Relaxed structures: NbRu3

In NbRu3, one Ru atom in 24 was replaced by Cr, As or Hf. All runs used one cell of 32 atoms, in which the atoms and the lattice relaxed.

Cr substituting for Ru in NbRu3 (Pm-3m), 1 in 24, spin-polarized, relaxed in PBEsol:
{"group": "P4/mmm", "cell": {"a": 7.721, "c": 7.656}, "sites": [["Cr", "1a", 0, 0, 0], ["Nb", "4j", 0.2545, 0.2545, 0], ["Nb", "4k", 0.2481, 0.2481, 0.5], ["Ru", "1b", 0, 0, 0.5], ["Ru", "1c", 0.5, 0.5, 0], ["Ru", "1d", 0.5, 0.5, 0.5], ["Ru", "2e", 0, 0.5, 0.5], ["Ru", "2f", 0, 0.5, 0], ["Ru", "8s", 0, 0.2478, 0.246], ["Ru", "8t", 0.2497, 0.5, 0.2515]]}

As substituting for Ru in NbRu3 (Pm-3m), 1 in 24, relaxed in PBEsol:
{"group": "P4/mmm", "cell": {"a": 7.736, "c": 7.647}, "sites": [["As", "1a", 0, 0, 0], ["Nb", "4j", 0.2579, 0.2579, 0], ["Nb", "4k", 0.2488, 0.2488, 0.5], ["Ru", "1b", 0, 0, 0.5], ["Ru", "1c", 0.5, 0.5, 0], ["Ru", "1d", 0.5, 0.5, 0.5], ["Ru", "2e", 0, 0.5, 0.5], ["Ru", "2f", 0, 0.5, 0], ["Ru", "8s", 0, 0.2514, 0.2504], ["Ru", "8t", 0.2501, 0.5, 0.2505]]}

Hf substituting for Ru in NbRu3 (Pm-3m), 1 in 24, relaxed in PBEsol:
{"group": "P4/mmm", "cell": {"a": 7.809, "c": 7.622}, "sites": [["Hf", "1a", 0, 0, 0], ["Nb", "4j", 0.2661, 0.2661, 0], ["Nb", "4k", 0.2458, 0.2458, 0.5], ["Ru", "1b", 0, 0, 0.5], ["Ru", "1c", 0.5, 0.5, 0], ["Ru", "1d", 0.5, 0.5, 0.5], ["Ru", "2e", 0, 0.5, 0.5], ["Ru", "2f", 0, 0.5, 0], ["Ru", "8s", 0, 0.2566, 0.2506], ["Ru", "8t", 0.2507, 0.5, 0.2546]]}
